Relaxed structures: LaCuO2

In LaCuO2, one Cu atom in 8 was replaced by Co or Ni. All runs used one cell of 32 atoms, in which the atoms and the lattice relaxed.

Co substituting for Cu in LaCuO2 (P63/mmc), 1 in 8, spin-polarized, relaxed in r2SCAN (VASP):
{"group": "P-6m2", "cell": {"a": 7.703, "c": 11.252}, "sites": [["Co", "1a", 0, 0, 0], ["Cu", "1f", "2/3", "1/3", 0.5], ["Cu", "3j", 0.0024, 0.5012, 0], ["Cu", "3k", 0.1643, 0.3286, 0.5], ["La", "2h", "1/3", "2/3", 0.2517], ["La", "6n", 0.3348, 0.1674, 0.2485], ["O", "2g", 0, 0, 0.1564], ["O", "2i", "2/3", "1/3", 0.3396], ["O", "6n", 0.0014, 0.5007, 0.1606], ["O", "6n", 0.1653, 0.3305, 0.3398]]}

Co substituting for Cu in LaCuO2 (P63/mmc), 1 in 8, spin-polarized, relaxed in PBEsol (VASP):
{"group": "P-6m2", "cell": {"a": 7.655, "c": 11.146}, "sites": [["Co", "1a", 0, 0, 0], ["Cu", "1f", "2/3", "1/3", 0.5], ["Cu", "3j", 0.0005, 0.5002, 0], ["Cu", "3k", 0.1647, 0.3294, 0.5], ["La", "2h", "1/3", "2/3", 0.2513], ["La", "6n", 0.335, 0.1675, 0.2483], ["O", "2g", 0, 0, 0.1561], ["O", "2i", "2/3", "1/3", 0.3389], ["O", "6n", 0.0011, 0.5005, 0.1613], ["O", "6n", 0.1653, 0.3306, 0.339]]}

Ni substituting for Cu in LaCuO2 (P63/mmc), 1 in 8, spin-polarized, relaxed in r2SCAN (VASP):
{"group": "P-6m2", "cell": {"a": 7.696, "c": 11.267}, "sites": [["Cu", "1f", "2/3", "1/3", 0.5], ["Cu", "3j", 0.0028, 0.5014, 0], ["Cu", "3k", 0.1646, 0.3292, 0.5], ["La", "2h", "1/3", "2/3", 0.2518], ["La", "6n", 0.334, 0.167, 0.2487], ["Ni", "1a", 0, 0, 0], ["O", "2g", 0, 0, 0.1572], ["O", "2i", "2/3", "1/3", 0.3398], ["O", "6n", 0.0015, 0.5008, 0.1602], ["O", "6n", 0.1655, 0.331, 0.34]]}

Ni substituting for Cu in LaCuO2 (P63/mmc), 1 in 8, spin-polarized, relaxed in PBEsol (VASP):
{"group": "P-6m2", "cell": {"a": 7.646, "c": 11.171}, "sites": [["Cu", "1f", "2/3", "1/3", 0.5], ["Cu", "3j", 0.0009, 0.5005, 0], ["Cu", "3k", 0.1654, 0.3307, 0.5], ["La", "2h", "1/3", "2/3", 0.2512], ["La", "6n", 0.3341, 0.167, 0.2487], ["Ni", "1a", 0, 0, 0], ["O", "2g", 0, 0, 0.1575], ["O", "2i", "2/3", "1/3", 0.3393], ["O", "6n", 0.001, 0.5005, 0.1608], ["O", "6n", 0.1657, 0.3314, 0.3394]]}
